Computed properties of Cu2HfS2Se (C2/m)

The starting structure is a calculated one from the Open Quantum Materials Database.

PBEsol: plane-wave DFT (GPAW), gave the structure
HSE06: hybrid DFT (VASP), at the PBEsol geometry
PET-OMAD-S: machine-learned potential, relaxed for itself
r2SCAN: meta-GGA DFT (VASP), at the PBEsol geometry

Computing times, on virtual CPUs of a shared Intel Xeon server
Method | k-points | One run
PBEsol (GPAW) | 7×4×7 | 3.6 min on 8 CPUs
r2SCAN (VASP) | 7×4×7 | not given
LMBJ (VASP) | 7×4×7 | not given
r2SCANh (VASP) | 4×2×4 | not given
HSE06 (VASP) | 4×2×4 | not given
PET-OMAD-S | n/a | under 1 s on 1 CPU
One run is the wall time to compute the 12-atom cell from scratch, at fixed geometry with those k-points, plus any analysis of its bands, orbitals and charges, which differs between methods.

The formation energy's elemental references include the S8 molecule.

Band gap (eV): PBEsol gives 0.55, HSE06 gives 1.43, r2SCAN gives 0.85
Formation energy (eV/atom): PBEsol gives −0.854, PET-OMAD-S gives −0.861
Volume per atom (Å³): PBEsol gives 19.26, PET-OMAD-S gives 19.23
Bulk modulus (GPa): PET-OMAD-S gives 49
Harmonic-mean electron mass (m_e): r2SCAN gives 0.768
Harmonic-mean hole mass (m_e): r2SCAN gives 0.50

In PBEsol the gap is indirect; the valence edge is mainly Cu d and Se p; the conduction edge is mainly Hf d.

At 0 K, PET-OMAD-S finds no imaginary vibration in a supercell of 48 atoms.

The crystal is monoclinic (C2/m). Its primitive cell in extended XYZ format, in Å:
12
Lattice="0 3.7456 0 -0.8153 0 6.6441 9.2951 -1.8728 -0.071" pbc="T T T"
S 0.838 0 5.583
S 7.642 1.873 0.99
S 7.183 0 4.308
S 1.297 1.873 2.265
Cu 0.668 0 1.12
Cu 7.812 1.873 5.453
Cu 4.997 0 3.687
Cu 3.483 1.873 2.886
Se 4.403 0 1.377
Se 4.077 1.873 5.196
Hf 5.846 0 6.335
Hf 2.633 1.873 0.238